Relaxed structures: AgCuMn2P2

In AgCuMn2P2, every P atom was replaced by As or Sb. Each began in the structure of AgCuMn2P2, and the atoms and the lattice relaxed within its symmetry.

AgCuMn2As2 (P-4m2), held on the lattice of AgCuMn2P2, spin-polarized, relaxed in PBEsol (VASP):
{"group": "P-4m2", "cell": {"a": 3.516, "c": 6.416}, "sites": [["Ag", "1d", 0, 0, 0.5], ["As", "2g", 0, 0.5, 0.7921], ["Cu", "1c", 0.5, 0.5, 0.5], ["Mn", "2g", 0, 0.5, 0.1469]]}
